MgCeRu2P2 (P-3m1)

MgCeRu2P2 was derived from MgLaNi2P2 (P-3m1) by replacing La by Ce, then replacing Ni by Ru.

Method
r2SCAN: meta-GGA DFT (our DFT code), gave the structure
HSE06: hybrid DFT (our DFT code), relaxed for itself
PBEsol: plane-wave DFT (GPAW), relaxed for itself
RPA@r2SCAN: random-phase approximation (VASP), at the r2SCAN geometry

Computing times, on virtual CPUs of a shared AMD EPYC server
Method | k-points | One run
r2SCAN (our DFT code) | 10×10×5 | 78 s on 1 CPU
r2SCAN (VASP) | 10×10×5 | not given
PBEsol (GPAW) | 10×10×5 | not given
r2SCAN+rVV10 (our DFT code) | 10×10×5 | 1.9 min on 2 CPUs
N12-SX (VASP) | 6×6×3 | not given
HSE06 (our DFT code) | 10×10×5 | 2.6 min on 8 CPUs
RPA@r2SCAN (VASP) | n/a | not given
One run is the wall time to compute the 6-atom cell from scratch, at fixed geometry with those k-points, plus any analysis of its bands, orbitals and charges, which differs between methods. The RPA's time for a cell covers about twenty starts of its program, on the primitive cell and several k-meshes, which count as one run.

The formation energy's elemental references include orthorhombic P. The RPA's numerical error is about 5 meV per atom in a crystal with a clear gap and 15 in one without, or at times three times that, so it doesn't resolve smaller differences. HSE06 tends to make a metal's bands too wide and its moments too large, so a GGA is often nearer to measurement. The density of states is a broadened average over interpolated bands, and can be 20% or more from the value at the Fermi level itself.

Properties
Method | Formation energy (eV/atom) | Volume per atom (Å³) | Density of states at E_F (states/eV per atom)
r2SCAN | −0.826 | 16.37 | 0.78
HSE06 | −0.904 | 15.91 | 0.55
PBEsol | −0.768 | 16.04 | 1.00
RPA@r2SCAN | −0.746 | n/a | n/a

It has no band gap in r2SCAN, and the states at the Fermi level are mainly Ce f and Ru d. It has none in HSE06 either.

Stability
At 0 K, the machine-learned potential PET-OMat-S finds no imaginary vibration in a supercell of 48 atoms.

Structure
{"space_group": "P-3m1 (No. 164)", "abc_angstrom": [4.136, 4.136, 6.633], "angles": [90, 90, 120], "sites": [["Mg", "1b", 0, 0, 0.5], ["P", "2d", 0.6667, 0.3333, 0.2765], ["Ru", "2d", 0.3333, 0.6667, 0.3578], ["Ce", "1a", 0, 0, 0]]}